Relaxed structures: Co6BGa2

In Co6BGa2, the spins of the Co atoms were started parallel, alternating in sign from one plane of Co to the next, or absent. Indices refer to the conventional cell of the ordered crystal (P-62m). The atoms, the lattice and the sizes of the moments relaxed in each state.

Co6BGa2 (P-62m), spins ferromagnetic, relaxed in PBEsol (GPAW):
{"group": "P-62m", "cell": {"a": 6.404, "c": 2.676}, "sites": [["B", "1b", 0, 0, 0.5], ["Co", "3f", 0, 0.2391, 0], ["Co", "3g", 0, 0.6276, 0.5], ["Ga", "2c", "1/3", "2/3", 0]]}

Co6BGa2 (P-62m), spins ferromagnetic, relaxed in r2SCAN (VASP) (doubtful):
{"group": "P-62m", "cell": {"a": 6.364, "c": 2.788}, "sites": [["B", "1b", 0, 0, 0.5], ["Co", "3f", 0, 0.2378, 0], ["Co", "3g", 0, 0.631, 0.5], ["Ga", "2c", "1/3", "2/3", 0]]}

Co6BGa2 (P-62m), spins alternating (0001) planes, relaxed in PBEsol (GPAW):
{"group": "P-62m", "cell": {"a": 6.415, "c": 2.626}, "sites": [["B", "1b", 0, 0, 0.5], ["Co", "3f", 0, 0.2389, 0], ["Co", "3g", 0, 0.6285, 0.5], ["Ga", "2c", "1/3", "2/3", 0]]}

Co6BGa2 (P-62m), no spin, relaxed in PBEsol (GPAW):
{"group": "P-62m", "cell": {"a": 6.415, "c": 2.626}, "sites": [["B", "1b", 0, 0, 0.5], ["Co", "3f", 0, 0.2389, 0], ["Co", "3g", 0, 0.6285, 0.5], ["Ga", "2c", "1/3", "2/3", 0]]}

Co6BGa2 (P-62m), no spin, relaxed in r2SCAN (VASP):
{"group": "P-62m", "cell": {"a": 6.391, "c": 2.633}, "sites": [["B", "1b", 0, 0, 0.5], ["Co", "3f", 0, 0.2378, 0], ["Co", "3g", 0, 0.6262, 0.5], ["Ga", "2c", "1/3", "2/3", 0]]}
